Relaxed structures: Mo4ReS10

Sheets with different numbers of layers were taken from layered Mo4ReS10, stacked as in the bulk. Each sheet stands free in vacuum, and its atoms and in-plane lattice relaxed.

A sheet of Mo4ReS10 (Cm), 1 layer, relaxed in PBE+D3(BJ):
15
Lattice="13.8435 0.0157 0 -0.3612 3.1259 0 0 0 16.1806" pbc="T T F"
S 3.645 0.421 6.527
S 0.748 1.67 6.527
S 6.167 2.296 6.5
S 11.692 2.935 6.517
S 9.097 1.051 6.593
Mo 0.014 0.002 8.093
Mo 5.457 0.631 8.093
Mo 11.022 1.274 8.093
Mo 2.558 1.879 8.093
Re 7.894 2.496 8.093
S 9.097 1.051 9.593
S 3.645 0.421 9.659
S 0.748 1.67 9.659
S 6.167 2.296 9.686
S 11.692 2.935 9.669

A sheet of Mo4ReS10 (Cm), 2 layers, relaxed in PBE+D3(BJ):
30
Lattice="13.681 0.0018 0 -0.3601 3.1163 0 0 0 22.1856" pbc="T T F"
S 3.622 0.418 6.51
S 8.974 1.037 6.537
S 0.725 1.663 6.513
S 6.132 2.287 6.487
S 11.514 2.909 6.513
Mo 5.431 0.628 8.081
Mo 10.811 1.249 8.092
Mo 2.536 1.872 8.081
Re 7.869 2.488 8.092
Mo 13.318 3.118 8.086
S 3.622 0.419 9.654
S 8.974 1.037 9.671
S 0.73 1.663 9.657
S 6.121 2.286 9.69
S 11.518 2.91 9.668
S 0.002 0 12.532
S 5.403 0.624 12.499
S 10.789 1.247 12.522
S 2.538 1.872 12.537
S 7.889 2.49 12.528
Mo 1.807 0.209 14.104
Re 7.142 0.825 14.104
Mo 12.591 1.455 14.102
Mo 4.351 2.082 14.107
Mo 9.726 2.703 14.101
S -0.001 0 15.675
S 5.404 0.624 15.704
S 10.79 1.247 15.681
S 2.535 1.872 15.674
S 7.888 2.49 15.657
